Relaxed structures: ZnO2

In ZnO2, one Zn atom in 16 was replaced by Al, Cu or Ga. All runs used one cell of 48 atoms, in which the atoms and the lattice relaxed.

ZnO2 (Pa-3), relaxed in r2SCAN:
{"group": "Pa-3", "cell": {"a": 4.873}, "sites": [["O", "8c", 0.0878, 0.0878, 0.0878], ["Zn", "4b", 0, 0, 0.5]]}

Al substituting for Zn in ZnO2 (Pa-3), 1 in 16, spin-polarized, relaxed in r2SCAN:
{"group": "R-3", "cell": {"a": 13.759, "c": 8.406}, "sites": [["Al", "3a", 0, 0, 0], ["O", "6c", 0, 0, 0.412], ["O", "18f", 0.0001, 0.4997, 0.4119], ["O", "18f", 0.0194, 0.8937, 0.1264], ["O", "18f", 0.0239, 0.388, 0.1389], ["O", "18f", 0.0277, 0.8076, 0.4679], ["O", "18f", 0.0523, 0.1951, 0.1953], ["Zn", "9e", 0, 0.5, 0], ["Zn", "18f", 0.0005, 0.2495, 0.0011], ["Zn", "18f", 0.0821, 0.9154, 0.6673]]}

Al substituting for Zn in ZnO2 (Pa-3), 1 in 16, spin-polarized, relaxed in PBEsol:
{"group": "R-3", "cell": {"a": 13.752, "c": 8.397}, "sites": [["Al", "3a", 0, 0, 0], ["O", "6c", 0, 0, 0.4123], ["O", "18f", 0.0001, 0.4998, 0.4121], ["O", "18f", 0.0199, 0.8936, 0.1268], ["O", "18f", 0.0241, 0.3882, 0.139], ["O", "18f", 0.0276, 0.8076, 0.4678], ["O", "18f", 0.0523, 0.1947, 0.195], ["Zn", "9e", 0, 0.5, 0], ["Zn", "18f", 0.0005, 0.2497, 0.0013], ["Zn", "18f", 0.0821, 0.9153, 0.6672]]}

Al substituting for Zn in ZnO2 (Pa-3), 1 in 16, spin-polarized, relaxed in r2SCAN+D4:
{"group": "R-3", "cell": {"a": 13.723, "c": 8.383}, "sites": [["Al", "3a", 0, 0, 0], ["O", "6c", 0, 0, 0.4117], ["O", "18f", 0.0002, 0.4997, 0.4116], ["O", "18f", 0.0192, 0.8935, 0.1264], ["O", "18f", 0.0237, 0.3878, 0.1387], ["O", "18f", 0.0278, 0.8078, 0.4679], ["O", "18f", 0.0524, 0.1953, 0.1955], ["Zn", "9e", 0, 0.5, 0], ["Zn", "18f", 0.0005, 0.2495, 0.001], ["Zn", "18f", 0.0822, 0.9155, 0.6673]]}

Cu substituting for Zn in ZnO2 (Pa-3), 1 in 16, spin-polarized, relaxed in r2SCAN:
{"group": "R-3", "cell": {"a": 13.774, "c": 8.435}, "sites": [["Cu", "3a", 0, 0, 0], ["O", "6c", 0, 0, 0.4122], ["O", "18f", 0, 0.5, 0.4122], ["O", "18f", 0.0247, 0.3874, 0.1374], ["O", "18f", 0.0253, 0.8883, 0.137], ["O", "18f", 0.0291, 0.8084, 0.4707], ["O", "18f", 0.0544, 0.1962, 0.1962], ["Zn", "9e", 0, 0.5, 0], ["Zn", "18f", 0, 0.7504, 0], ["Zn", "18f", 0.0832, 0.1664, 0.6672]]}

Cu substituting for Zn in ZnO2 (Pa-3), 1 in 16, spin-polarized, relaxed in PBEsol:
{"group": "R-3", "cell": {"a": 13.762, "c": 8.427}, "sites": [["Cu", "3a", 0, 0, 0], ["O", "6c", 0, 0, 0.4125], ["O", "18f", 0.0001, 0.5, 0.4124], ["O", "18f", 0.0249, 0.3875, 0.1374], ["O", "18f", 0.0256, 0.8886, 0.1369], ["O", "18f", 0.029, 0.8083, 0.4708], ["O", "18f", 0.0545, 0.1962, 0.1962], ["Zn", "9e", 0, 0.5, 0], ["Zn", "18f", 0.0001, 0.7505, 0.0001], ["Zn", "18f", 0.0831, 0.1664, 0.6673]]}

Cu substituting for Zn in ZnO2 (Pa-3), 1 in 16, spin-polarized, relaxed in r2SCAN+D4:
{"group": "R-3", "cell": {"a": 13.738, "c": 8.413}, "sites": [["Cu", "3a", 0, 0, 0], ["O", "6c", 0, 0, 0.4119], ["O", "18f", 0, 0.5, 0.4119], ["O", "18f", 0.0245, 0.3873, 0.1373], ["O", "18f", 0.0251, 0.8882, 0.1368], ["O", "18f", 0.0292, 0.8087, 0.4706], ["O", "18f", 0.0543, 0.1963, 0.1963], ["Zn", "9e", 0, 0.5, 0], ["Zn", "18f", 0, 0.7504, 0], ["Zn", "18f", 0.0832, 0.1664, 0.6672]]}

Ga substituting for Zn in ZnO2 (Pa-3), 1 in 16, relaxed in r2SCAN:
{"group": "R-3", "cell": {"a": 13.791, "c": 8.43}, "sites": [["Ga", "3a", 0, 0, 0], ["O", "6c", 0, 0, 0.4122], ["O", "18f", 0.0001, 0.5004, 0.5879], ["O", "18f", 0.0204, 0.8904, 0.131], ["O", "18f", 0.0241, 0.3882, 0.1392], ["O", "18f", 0.0279, 0.8079, 0.4682], ["O", "18f", 0.0524, 0.1958, 0.196], ["Zn", "9e", 0, 0.5, 0], ["Zn", "18f", 0.0006, 0.2506, 0.0016], ["Zn", "18f", 0.0822, 0.915, 0.6661]]}

Ga substituting for Zn in ZnO2 (Pa-3), 1 in 16, relaxed in r2SCAN+D4:
{"group": "R-3", "cell": {"a": 13.754, "c": 8.407}, "sites": [["Ga", "3a", 0, 0, 0], ["O", "6c", 0, 0, 0.4119], ["O", "18f", 0.0001, 0.5004, 0.5883], ["O", "18f", 0.0202, 0.8902, 0.1311], ["O", "18f", 0.0239, 0.388, 0.139], ["O", "18f", 0.028, 0.8081, 0.4681], ["O", "18f", 0.0524, 0.196, 0.1961], ["Zn", "9e", 0, 0.5, 0], ["Zn", "18f", 0.0006, 0.2506, 0.0015], ["Zn", "18f", 0.0822, 0.915, 0.666]]}
